Relaxed structures: Ag2InGa4

In Ag2InGa4, every Ag atom was replaced by Li, Cu, Au or Hg. Each began in the structure of Ag2InGa4, and the atoms and the lattice relaxed within its symmetry.

Cu2InGa4 (C2/m), held on the lattice of Ag2InGa4, relaxed in PBEsol (GPAW):
{"group": "C2/m", "cell": {"a": 9.493, "b": 5.479, "c": 5.626, "beta": 114.95}, "sites": [["Cu", "4i", 0.0433, 0.5, 0.26], ["Ga", "8j", 0.1883, 0.2436, 0.6965], ["In", "2a", 0, 0, 0]]}
